Crystal record: WNb3Se2Te6 (P3m1)

This crystal was built from WMo3Se2Te6 (P3m1; itself made from MoTe2 by substitution) by replacing Mo by Nb.

The geometry is from rVV10 (420 eV cutoff) under symmetry constraints. Single-point runs followed with r2SCAN.

Computing times, on virtual CPUs of a shared Intel Xeon (Granite Rapids) server
Method | k-points | One run
rVV10 | 10×10×1 | 1.9 min on 2 CPUs
r2SCAN | 10×10×1 | 2 min on 1 CPU
One run is the wall time to compute the 12-atom cell from scratch, at fixed geometry with those k-points, plus any analysis of its bands, orbitals and charges, which differs between methods.

The density of states is a broadened average over interpolated bands, and can be 20% or more from the value at the Fermi level itself. The orbitals' densities at the program's own Fermi level add up to more than the rVV10 density of states. Two such values in three are over 10% too low, and some by half. The geometry comes from the rVV10 functional, which tends to make lattice constants too large, by up to about 3%.

Property | rVV10 | r2SCAN
Formation energy (eV/atom) | −0.352 | n/a
Volume per atom (Å³) | 26.48 | n/a
Density of states within 0.4 eV of E_F (states/eV per atom) | 0.66 | 0.60

It has no band gap in rVV10, and the states at the Fermi level are mainly Nb d and Te p.

{"space_group": "P3m1 (No. 156)", "abc_angstrom": [3.63, 3.63, 27.835], "angles": [90, 90, 120], "sites": [["Se", "1b", 0.3333, 0.6667, 0.9454], ["Se", "1a", 0, 0, 0.0568], ["Nb", "1a", 0, 0, 0.8879], ["Nb", "1b", 0.3333, 0.6667, 0.6285], ["Nb", "1a", 0, 0, 0.371], ["Te", "1a", 0, 0, 0.6966], ["Te", "1b", 0.3333, 0.6667, 0.8186], ["Te", "1a", 0, 0, 0.5604], ["Te", "1a", 0, 0, 0.1795], ["Te", "1b", 0.3333, 0.6667, 0.4389], ["Te", "1b", 0.3333, 0.6667, 0.3027], ["W", "1b", 0.3333, 0.6667, 0.1137]]}